Sr4ZnCdPb4O2S12 (P-4)

Sr4ZnCdPb4O2S12 was built from Sr2ZnGe2OS6 (P-421m) by replacing 50% of the Zn by Cd in an ordered pattern, then replacing Ge by Pb.

How was it computed?
We optimised the atoms and lattice with plane-wave HSE06 in our DFT code, keeping the symmetry. For comparison we relaxed it with r2SCAN (our DFT code) and the machine-learned potential MACE-MPA-0.

Computing times, on virtual CPUs of a shared AMD EPYC server
Method | k-points | One run
HSE06 (our DFT code) | 2×2×3 | 3 min on 2 CPUs
r2SCAN (our DFT code) | 3×3×4 | 99 s on 2 CPUs
TM (VASP) | 3×3×4 | not given
r2SCAN+rVV10 (our DFT code) | 3×3×4 | 49 s on 2 CPUs
HSE12s (our DFT code) | 2×2×3 | 2.5 min on 2 CPUs
MACE-MPA-0 | n/a | under 1 s on 1 CPU
One run is the wall time to compute the 24-atom cell from scratch, at fixed geometry with those k-points, plus any analysis of its bands, orbitals and charges, which differs between methods. Semilocal runs correct the energies, forces and stresses of HSE06 (our DFT code) and HSE12s (our DFT code) for a coarse k-mesh, and a single run's time leaves them out.

Spin-orbit coupling is left out of the properties listed below, though the crystal holds Pb. The formation energy's elemental references include the S8 molecule. The HSE06 k-mesh is coarse, which can put its gap about 0.05 eV off.

Where are the atoms?
The crystal is tetragonal, P-4 (No. 81), with a = 9.898 Å, c = 6.480 Å. Its sites are O 2g (0, 1/2, 0.226); S 4h (0.636, 0.132, 0.303), 4h (0.069, 0.169, 0.271), 4h (0.342, 0.441, 0.254); Cd 1a (0, 0, 0); Zn 1c (1/2, 1/2, 0); Pb 4h (0.138, 0.367, 0.070); Sr 4h (0.349, 0.155, 0.513).

What does the calculation predict?
Property | Method and value
Band gap (eV) | HSE06 gives 1.96, r2SCAN gives 1.21
Formation energy (eV/atom) | HSE06 gives −1.063, r2SCAN gives −1.175, MACE-MPA-0 gives −0.969
Volume per atom (Å³) | HSE06 gives 26.45, r2SCAN gives 26.38, MACE-MPA-0 gives 26.69
Bulk modulus (GPa) | HSE06 gives 39, r2SCAN gives 41, MACE-MPA-0 gives 35
Harmonic-mean electron mass (m_e) | HSE06 gives 0.234, r2SCAN gives 0.215
Shear modulus (GPa) | HSE06 gives 18, r2SCAN gives 18, MACE-MPA-0 gives 15

In HSE06 the gap is direct.

What is known of its stability?
At 0 K, PBEsol in our DFT code finds no imaginary vibration at the zone centre.